Monoclinic HgYOSe from first principles

HgYOSe was built from HgBiOS (C2) by replacing S by Se, then replacing Bi by Y.

Method
PBEsol: plane-wave DFT (our DFT code), gave the structure
HSE06: hybrid DFT (VASP), at the PBEsol geometry
r2SCAN0: hybrid DFT (VASP), at the PBEsol geometry
LDA: plane-wave DFT (VASP), relaxed for itself

Computing times, on virtual CPUs of a shared AMD EPYC server
Method | k-points | One run
PBEsol (our DFT code) | 6×6×2 | 32 s on 1 CPU
LDA (VASP) | 6×6×2 | not given
r2SCAN (our DFT code) | 6×6×2 | 35 s on 1 CPU
TM (VASP) | 6×6×2 | not given
r2SCAN0 (VASP) | 4×4×1 | not given
HSE06 (VASP) | 4×4×1 | not given
One run is the wall time to compute the 8-atom cell from scratch, at fixed geometry with those k-points, plus any analysis of its bands, orbitals and charges, which differs between methods.

Spin-orbit coupling is left out of the properties listed below, though the crystal holds Hg. r2SCAN0 is a global hybrid on r2SCAN. r2SCAN0 typically makes a semiconductor's gap 0.7 eV too wide.

Properties
Band gap (eV): PBEsol gives 1.19, HSE06 gives 2.10, r2SCAN0 gives 3.00, LDA gives 0.94
Formation energy (eV/atom): PBEsol gives −1.987, LDA gives −2.131
Volume per atom (Å³): PBEsol gives 20.60, LDA gives 19.73
Harmonic-mean electron mass (m_e): LDA gives 0.842
Harmonic-mean hole mass (m_e): LDA gives 0.73
Long-wavelength refractive index: PBEsol gives 2.89
Highest TO phonon at Γ (cm⁻¹): PBEsol gives 536

In PBEsol the gap is indirect; the valence edge is mainly Se p; the conduction edge is mainly Hg s and Se p.

Stability
At 0 K, PBEsol finds a vibration that is very soft or unstable. r2SCAN in our DFT code and TM in the program VASP relax the crystal into a higher symmetry, or very nearly so.

Structure
data_HgYOSe
_symmetry_space_group_name_H-M 'C2'
_symmetry_Int_Tables_number 5
_cell_length_a 5.471
_cell_length_b 5.396
_cell_length_c 11.446
_cell_angle_alpha 90
_cell_angle_beta 102.73
_cell_angle_gamma 90
loop_
_atom_site_label
_atom_site_fract_x
_atom_site_fract_y
_atom_site_fract_z
O1 0 0.306 0
O2 0 0.8008 0
Se1 0.3579 0.0537 0.2494
Hg1 0.1245 0.0659 0.4152
Y1 0.301 0.5533 0.0994

Y has 4 O at 2.21 to 2.23 Å.